Crystal record: AlGaTe3 (Pmm2)

This crystal was built from Ga2Se3 (Imm2) by making a 1 + 1 superlattice of Ga and Al (001) planes, then replacing Se by Te.

The geometry is from HSE06 (our DFT code, 420 eV cutoff) under symmetry constraints. Values from r2SCAN (our DFT code) and the machine-learned potential PET-OMAD-S follow a separate relaxation.

Computing times, on virtual CPUs of a shared Intel Xeon server
Method | k-points | One run
HSE06 (our DFT code) | 6×4×2 | 2.4 min on 2 CPUs
HSE06 (VASP) | 5×3×2 | not given
r2SCAN (our DFT code) | 6×4×2 | 1.9 min on 1 CPU
SCAN (GPAW) | 6×4×2 | not given
MGGAC (VASP) | 6×4×2 | not given
HSE03 (VASP) | 3×2×1 | not given
PET-OMAD-S | n/a | under 1 s on 1 CPU
One run is the wall time to compute the 10-atom cell from scratch, at fixed geometry with those k-points, plus any analysis of its bands, orbitals and charges, which differs between methods. Semilocal runs correct the energies, forces and stresses of HSE06 (VASP) for a coarse k-mesh, and a single run's time leaves them out.

Spin-orbit coupling is left out of the properties listed below, though the crystal holds Te.

data_AlGaTe3
_symmetry_space_group_name_H-M 'Pmm2'
_symmetry_Int_Tables_number 25
_cell_length_a 4.187
_cell_length_b 12.675
_cell_length_c 6.125
_cell_angle_alpha 90
_cell_angle_beta 90
_cell_angle_gamma 90
loop_
_atom_site_label
_atom_site_fract_x
_atom_site_fract_y
_atom_site_fract_z
Al1 0 0.1613 0.9999
Ga1 0.5 0.3389 0.5009
Te1 0 0 0.751
Te2 0.5 0.5 0.2489
Te3 0 0.3397 0.7738
Te4 0.5 0.1607 0.2705

Al has 4 Te at 2.55 to 2.67 Å; Ga has 4 Te at 2.56 to 2.68 Å.

Band gap (eV): HSE06 gives 1.03, r2SCAN gives 0.61
Formation energy (eV/atom): HSE06 gives −0.486, r2SCAN gives −0.469, PET-OMAD-S gives −0.313
Volume per atom (Å³): HSE06 gives 32.51, r2SCAN gives 32.55, PET-OMAD-S gives 30.72
Bulk modulus (GPa): PET-OMAD-S gives 27
Harmonic-mean electron mass (m_e): HSE06 gives 0.247, r2SCAN gives 0.249
Harmonic-mean hole mass (m_e): HSE06 gives 0.60, r2SCAN gives 0.62

In HSE06 the gap is indirect; the valence edge is mainly Te p. PBEsol in the program GPAW disagrees on the band gap, giving 0.16 eV. LDA in the program VASP disagrees on the band gap, giving 0.19 eV.

At 0 K, PET-OMAD-S finds no imaginary vibration in a supercell of 80 atoms.